Relaxed structures: InGaN2

In InGaN2, every In atom was replaced by Al, Sc or Y. Each began in the structure of InGaN2, and the atoms and the lattice relaxed within its symmetry.

YGaN2 (Pmc21), held on the lattice of InGaN2, relaxed in PBEsol (VASP):
{"group": "Pmc2_1", "cell": {"a": 3.339, "b": 5.844, "c": 5.45}, "sites": [["Ga", "2a", 0, 0.322, 0.5004], ["N", "2a", 0, 0.3858, 0.1589], ["N", "2b", 0.5, 0.1647, 0.5832], ["Y", "2b", 0.5, 0.203, 0.9976]]}
